Relaxed structures: CuClI

A uniaxial stress strained CuClI along [100]. Positive strain is tensile. Indices refer to the conventional cell of the ordered crystal (P-1). The atoms and the rest of the lattice relaxed, so that the only stress is the imposed one.

CuClI (P-1), relaxed in r2SCAN+D3(BJ) (VASP):
{"group": "P-1", "cell": {"a": 4.099, "b": 6.457, "c": 6.69, "alpha": 64.34, "beta": 75.43, "gamma": 81.14}, "sites": [["Cl", "2i", 0.1012, 0.4717, 0.2246], ["Cu", "2i", 0.2444, 0.2697, 0.9995], ["I", "2i", 0.4341, 0.0591, 0.7313]]}

CuClI (P-1), relaxed in rev-vdW-DF2 (VASP):
{"group": "P-1", "cell": {"a": 4.109, "b": 6.495, "c": 6.624, "alpha": 63.85, "beta": 76.17, "gamma": 81.81}, "sites": [["Cl", "2i", 0.1021, 0.4703, 0.2301], ["Cu", "2i", 0.2358, 0.2682, 0.0037], ["I", "2i", 0.4313, 0.061, 0.7279]]}

CuClI (P-1), -0.75% uniaxial strain along [100], relaxed in r2SCAN+D3(BJ) (VASP):
{"group": "P-1", "cell": {"a": 4.068, "b": 6.462, "c": 6.689, "alpha": 64.5, "beta": 75.51, "gamma": 81.32}, "sites": [["Cl", "2i", 0.102, 0.4718, 0.2248], ["Cu", "2i", 0.2437, 0.2695, 0.9997], ["I", "2i", 0.4341, 0.0588, 0.7313]]}

CuClI (P-1), -0.75% uniaxial strain along [100], relaxed in rev-vdW-DF2 (VASP):
{"group": "P-1", "cell": {"a": 4.081, "b": 6.51, "c": 6.624, "alpha": 64.01, "beta": 76.18, "gamma": 81.86}, "sites": [["Cl", "2i", 0.1041, 0.4712, 0.2296], ["Cu", "2i", 0.2396, 0.2699, 0.0021], ["I", "2i", 0.4321, 0.0609, 0.7277]]}

CuClI (P-1), +0.75% uniaxial strain along [100], relaxed in r2SCAN+D3(BJ) (VASP):
{"group": "P-1", "cell": {"a": 4.13, "b": 6.435, "c": 6.699, "alpha": 64.2, "beta": 75.52, "gamma": 81.13}, "sites": [["Cl", "2i", 0.099, 0.47, 0.2256], ["Cu", "2i", 0.2376, 0.2674, 0.0015], ["I", "2i", 0.4331, 0.0589, 0.7319]]}

CuClI (P-1), +0.75% uniaxial strain along [100], relaxed in rev-vdW-DF2 (VASP):
{"group": "P-1", "cell": {"a": 4.142, "b": 6.481, "c": 6.633, "alpha": 63.72, "beta": 76.1, "gamma": 81.67}, "sites": [["Cl", "2i", 0.1002, 0.4697, 0.2303], ["Cu", "2i", 0.2338, 0.2673, 0.0046], ["I", "2i", 0.4311, 0.0611, 0.7282]]}

CuClI (P-1), +1.5% uniaxial strain along [100], relaxed in r2SCAN+D3(BJ) (VASP):
{"group": "P-1", "cell": {"a": 4.16, "b": 6.43, "c": 6.697, "alpha": 64.03, "beta": 75.44, "gamma": 80.95}, "sites": [["Cl", "2i", 0.0988, 0.4705, 0.2251], ["Cu", "2i", 0.2403, 0.2681, 0.0008], ["I", "2i", 0.4333, 0.0595, 0.7315]]}

CuClI (P-1), +1.5% uniaxial strain along [100], relaxed in rev-vdW-DF2 (VASP):
{"group": "P-1", "cell": {"a": 4.173, "b": 6.469, "c": 6.633, "alpha": 63.54, "beta": 76.04, "gamma": 81.57}, "sites": [["Cl", "2i", 0.099, 0.4693, 0.2305], ["Cu", "2i", 0.2332, 0.2668, 0.0049], ["I", "2i", 0.431, 0.0615, 0.7281]]}

CuClI (P-1), +1.5% uniaxial strain along [100], other dimensions held, relaxed in r2SCAN+D3(BJ) (VASP):
{"group": "P-1", "cell": {"a": 4.16, "b": 6.454, "c": 6.698, "alpha": 64.29, "beta": 75.27, "gamma": 81.06}, "sites": [["Cl", "2i", 0.0977, 0.4714, 0.2246], ["Cu", "2i", 0.24, 0.2684, 0.0008], ["I", "2i", 0.4351, 0.0579, 0.7326]]}

CuClI (P-1), +1.5% uniaxial strain along [100], other dimensions held, relaxed in rev-vdW-DF2 (VASP):
{"group": "P-1", "cell": {"a": 4.173, "b": 6.499, "c": 6.635, "alpha": 63.84, "beta": 75.93, "gamma": 81.62}, "sites": [["Cl", "2i", 0.098, 0.4702, 0.23], ["Cu", "2i", 0.2338, 0.2676, 0.0045], ["I", "2i", 0.4326, 0.0597, 0.7293]]}
